Hexagonal Pd8Pb3Si from first principles

This crystal was derived from Ni8Ge3Si (P-6m2; itself made from Ni2Ge by substitution) by replacing Ni by Pd, then replacing Ge by Pb.

How was it computed?
Structure relaxed by r2SCAN in the program VASP. Relaxed separately: PBEsol (VASP) and the machine-learned potential SevenNet-0.

Computing times, on virtual CPUs of a shared Intel Xeon server
Method | k-points | One run
r2SCAN (VASP) | 9×9×3 | 3.8 min on 2 CPUs
PBEsol (VASP) | 9×9×3 | 3.6 min on 1 CPU
SevenNet-0 | n/a | under 1 s on 1 CPU
One run is the wall time to compute the 12-atom cell from scratch, at fixed geometry with those k-points, plus any analysis of its bands, orbitals and charges, which differs between methods.

A machine-learned potential finds that this structure, once disturbed, distorts and gains at least 48 meV per atom. The density of states is a broadened average over interpolated bands, and can be 20% or more from the value at the Fermi level itself.

What does the calculation predict?
Property | r2SCAN | PBEsol | SevenNet-0
Formation energy (eV/atom) | −0.275 | −0.277 | −0.298
Volume per atom (Å³) | 17.32 | 16.77 | 17.71
Density of states within 0.4 eV of E_F (states/eV per atom) | 0.45 | 0.46 | n/a

It has no band gap in r2SCAN, and the states at the Fermi level are mainly Pd d.

What is known of its stability?
At 0 K, SevenNet-0 finds a vibration that is very soft or unstable.

Where are the atoms?
The crystal is hexagonal (P-6m2). Its primitive cell in POSCAR format:
Pd8Pb3Si
1.0
4.5224 0 0
-2.2612 3.9165 0
0 0 11.7357
Si Pd Pb
1 8 3
Direct
0.6667 0.3333 0
0.6667 0.3333 0.7994
0.3333 0.6667 0
0 0 0.6281
0 0 0.8853
0.6667 0.3333 0.2006
0.3333 0.6667 0.5
0 0 0.1147
0 0 0.3719
0.3333 0.6667 0.7415
0.6667 0.3333 0.5
0.3333 0.6667 0.2585